Relaxed structures: AgIn2SbTe2

In AgIn2SbTe2, one In atom in 12 was replaced by Zn, Ge or Pb. All runs used one cell of 36 atoms, in which the atoms and the lattice relaxed.

AgIn2SbTe2 (Cm), relaxed in r2SCAN:
{"group": "Cm", "cell": {"a": 7.961, "b": 13.828, "c": 7.616, "beta": 90.04}, "sites": [["Ag", "2a", 0.1734, 0, 0.0008], ["Ag", "2a", 0.3263, 0.5, 0.5009], ["In", "4b", 0.1781, 0.3453, 0.0151], ["In", "4b", 0.3218, 0.1548, 0.5149], ["Sb", "2a", 0.142, 0, 0.6463], ["Sb", "2a", 0.3581, 0.5, 0.1465], ["Te", "4b", 0.1643, 0.3321, 0.634], ["Te", "4b", 0.3358, 0.168, 0.1338]]}

AgIn2SbTe2 (Cm), relaxed in PBEsol:
{"group": "Cm", "cell": {"a": 7.896, "b": 13.703, "c": 7.532, "beta": 90.05}, "sites": [["Ag", "2a", 0.179, 0, 0.0021], ["Ag", "2a", 0.3209, 0.5, 0.5019], ["In", "4b", 0.1797, 0.3458, 0.0152], ["In", "4b", 0.3201, 0.1543, 0.5151], ["Sb", "2a", 0.1353, 0, 0.6487], ["Sb", "2a", 0.3647, 0.5, 0.1487], ["Te", "4b", 0.1647, 0.3337, 0.6321], ["Te", "4b", 0.3355, 0.1664, 0.132]]}

Zn substituting for In in AgIn2SbTe2 (Cm), 1 in 12, relaxed in r2SCAN:
36
Lattice="-0.0042 -7.9252 -7.5337 -6.8904 3.9747 -7.5507 6.8822 3.9748 -7.5431" pbc="T T T"
Sb -0.005 1.138 -21.532
Ag -0.041 1.482 -18.846
Sb -0.022 -1.05 -17.762
Ag 0.029 -1.452 -15.088
Ag -0.023 6.543 -15.078
In -4.773 -1.403 -15.04
In -2.161 2.551 -15.015
In 4.688 -1.462 -14.942
In 2.131 2.531 -14.941
Te -2.334 -2.651 -14.07
Sb -0.035 1.083 -14.006
Te 2.287 -2.661 -13.922
Ag -0.013 1.37 -11.308
Zn 2.192 -2.552 -11.181
In -2.068 -2.486 -11.158
In -4.754 1.434 -11.191
In 4.745 1.395 -11.16
In -2.192 5.447 -11.172
In 2.128 5.421 -11.178
Te -2.308 -5.237 -10.294
Te 2.289 -5.117 -10.348
Te -4.564 -1.286 -10.29
Te 4.478 -1.32 -10.328
Sb 0.193 -1.161 -10.317
Te -2.303 2.697 -10.312
Te 2.292 2.694 -10.296
Ag -0.036 -1.393 -7.628
In -2.145 2.558 -7.42
In 2.126 2.603 -7.397
Te -2.295 -2.687 -6.526
Te 2.281 -2.664 -6.533
Sb -0.003 1.094 -6.472
Te -4.589 1.288 -6.528
Te 4.558 1.29 -6.52
Ag 0.03 1.419 -3.774
Sb -0.006 -1.091 -2.674

Zn substituting for In in AgIn2SbTe2 (Cm), 1 in 12, relaxed in PBEsol:
36
Lattice="-0.0064 -7.7973 -7.4191 -6.8373 3.9737 -7.5042 6.8305 3.9771 -7.4962" pbc="T T T"
Sb -0.007 1.213 -21.33
Ag -0.024 1.584 -18.671
Sb -0.025 -0.888 -17.551
Ag 0.019 -1.376 -14.916
In -4.741 -1.322 -14.91
In -2.147 2.585 -14.911
Ag -0.021 6.504 -14.943
In 4.645 -1.381 -14.804
In 2.112 2.573 -14.833
Te -2.296 -2.531 -13.935
Sb -0.036 1.132 -13.859
Te 2.235 -2.542 -13.774
Ag -0.012 1.432 -11.193
Zn 2.19 -2.442 -11.063
In -4.721 1.502 -11.095
In 4.716 1.465 -11.061
In 2.109 5.449 -11.105
In -2.171 5.473 -11.103
In -2.044 -2.372 -11.033
Te 2.238 -4.992 -10.255
Te 4.467 -1.252 -10.258
Te -2.26 2.73 -10.259
Te -2.266 -5.12 -10.188
Te -4.548 -1.209 -10.209
Sb 0.207 -1.049 -10.178
Te 2.25 2.725 -10.243
Ag -0.039 -1.391 -7.531
In -2.124 2.558 -7.384
In 2.105 2.598 -7.363
Te -2.261 -2.617 -6.458
Te 2.237 -2.588 -6.472
Te -4.566 1.316 -6.484
Te 4.536 1.316 -6.481
Sb -0.004 1.081 -6.409
Ag 0.021 1.427 -3.739
Sb -0.004 -1.016 -2.591

Ge substituting for In in AgIn2SbTe2 (Cm), 1 in 12, relaxed in r2SCAN:
36
Lattice="-0.0369 -7.9425 -7.6077 -6.8857 3.9816 -7.6522 6.8526 4.0051 -7.6096" pbc="T T T"
Sb -0.127 1.166 -21.683
Ag -0.139 1.506 -18.986
Sb -0.103 -1.057 -17.974
Ag -0.127 -1.308 -15.285
Ag -0.078 6.624 -15.237
In -4.831 -1.428 -15.074
In 4.651 -1.406 -15.135
In -2.183 2.635 -15.11
In 2.098 2.584 -15.125
Te 2.172 -2.588 -14.3
Te -2.37 -2.669 -14.208
Sb -0.059 1.174 -14.132
Ge 2.236 -2.637 -11.386
Ag 0.04 1.322 -11.425
In -2.07 -2.55 -11.312
In -4.732 1.418 -11.293
In 4.743 1.483 -11.334
In -2.224 5.42 -11.289
In 2.087 5.449 -11.327
Te -2.339 -5.277 -10.427
Te -4.553 -1.315 -10.419
Sb 0.186 -1.221 -10.383
Te 4.415 -1.211 -10.352
Te -2.276 2.665 -10.418
Te 2.293 2.731 -10.438
Te 2.187 -5.25 -10.318
Ag 0.031 -1.408 -7.683
In -2.162 2.554 -7.516
In 2.087 2.63 -7.539
Te -2.302 -2.669 -6.628
Sb -0.008 1.111 -6.57
Te -4.608 1.309 -6.621
Te 2.297 -2.681 -6.533
Te 4.499 1.365 -6.546
Ag 0.021 1.375 -3.873
Sb 0.016 -1.104 -2.673

Ge substituting for In in AgIn2SbTe2 (Cm), 1 in 12, relaxed in PBEsol:
36
Lattice="-0.0466 -7.8913 -7.523 -6.8335 3.9361 -7.5552 6.7923 3.9661 -7.5021" pbc="T T T"
Sb -0.137 1.068 -21.375
Ag -0.148 1.513 -18.719
Sb -0.13 -1.023 -17.725
Ag -0.155 -1.366 -15.07
Ag -0.078 6.512 -15.017
In -4.819 -1.451 -14.897
In 4.609 -1.43 -14.919
In 2.066 2.525 -14.928
In -2.157 2.576 -14.93
Te -2.359 -2.68 -14.052
Te 2.116 -2.595 -14.119
Sb -0.066 1.086 -13.93
Ge 2.211 -2.63 -11.254
Ag 0.05 1.348 -11.26
In -2.063 -2.524 -11.175
In -4.7 1.41 -11.161
In 4.725 1.493 -11.184
In 2.05 5.411 -11.165
In -2.206 5.369 -11.144
Te -2.328 -5.241 -10.302
Te -4.553 -1.317 -10.315
Sb 0.181 -1.179 -10.258
Te -2.234 2.62 -10.31
Te 2.26 2.701 -10.307
Te 2.126 -5.241 -10.226
Te 4.385 -1.196 -10.248
Ag 0.028 -1.451 -7.592
In -2.147 2.501 -7.424
In 2.056 2.574 -7.425
Te -2.261 -2.655 -6.566
Te 2.258 -2.666 -6.48
Sb -0.022 1.028 -6.467
Te -4.598 1.28 -6.548
Te 4.484 1.343 -6.477
Ag -0.021 1.412 -3.811
Sb 0.032 -1.033 -2.621

Pb substituting for In in AgIn2SbTe2 (Cm), 1 in 12, relaxed in r2SCAN:
36
Lattice="-0.0731 -7.9936 -7.6344 -6.9218 4.0093 -7.7138 6.8294 4.0403 -7.6136" pbc="T T T"
Ag -0.165 1.592 -19.078
Sb -0.204 -1.001 -18.14
Ag -0.401 -1.223 -15.445
Ag -0.162 6.669 -15.331
In 4.563 -1.43 -15.246
In 2.039 2.613 -15.138
In -2.235 2.722 -15.075
In -4.908 -1.457 -15.027
Te 2.001 -2.572 -14.751
Te -2.447 -2.71 -14.218
Sb -0.131 1.178 -14.176
Sb 6.638 -2.852 -14.05
Pb 2.386 -2.779 -11.586
Ag -0.009 1.285 -11.464
In -2.092 -2.492 -11.315
In -4.777 1.457 -11.324
In 4.749 1.52 -11.34
In -2.28 5.425 -11.281
In 2.067 5.497 -11.319
Te -2.354 -5.265 -10.528
Te 2.251 2.735 -10.542
Te -4.597 -1.288 -10.439
Sb 0.162 -1.211 -10.384
Te -2.284 2.664 -10.449
Te 2.137 -5.51 -10.173
Te 4.576 -1.088 -10.213
Ag -0.049 -1.468 -7.691
In 2.05 2.646 -7.643
In -2.207 2.551 -7.534
Te -2.357 -2.736 -6.636
Sb -0.024 1.093 -6.639
Te -4.67 1.318 -6.644
Te 2.258 -2.696 -6.51
Te 4.447 1.425 -6.501
Ag 0.016 1.421 -3.952
Sb 0.011 -1.035 -2.704

Pb substituting for In in AgIn2SbTe2 (Cm), 1 in 12, relaxed in PBEsol:
36
Lattice="-0.0513 -7.9225 -7.5536 -6.8619 3.9693 -7.6085 6.7986 3.9919 -7.5392" pbc="T T T"
Sb -0.219 1.076 -21.488
Ag -0.12 1.571 -18.841
Sb -0.145 -0.981 -17.895
Ag -0.34 -1.283 -15.231
In 4.605 -1.434 -15.078
Ag -0.104 6.549 -15.126
In 2.043 2.571 -14.976
In -4.846 -1.469 -14.86
In -2.191 2.646 -14.923
Te 2.039 -2.566 -14.609
Te -2.382 -2.689 -14.06
Sb -0.098 1.108 -14.001
Pb 2.288 -2.725 -11.465
Ag 0.012 1.345 -11.329
In -2.073 -2.436 -11.175
In -4.73 1.465 -11.195
In 4.755 1.488 -11.228
In -2.226 5.386 -11.171
In 2.086 5.445 -11.181
Te -2.285 -5.207 -10.416
Te 2.258 2.689 -10.438
Te -4.583 -1.271 -10.334
Te -2.233 2.64 -10.347
Sb 0.14 -1.113 -10.218
Te 4.547 -1.135 -10.166
Te 2.142 -5.46 -10.107
Ag -0.034 -1.484 -7.562
In 2.06 2.581 -7.559
In -2.167 2.516 -7.449
Te -2.311 -2.706 -6.576
Te -4.63 1.308 -6.561
Te 2.233 -2.674 -6.471
Sb -0.007 1.044 -6.532
Te 4.472 1.39 -6.476
Ag 0.004 1.43 -3.879
Sb 0.014 -0.995 -2.643
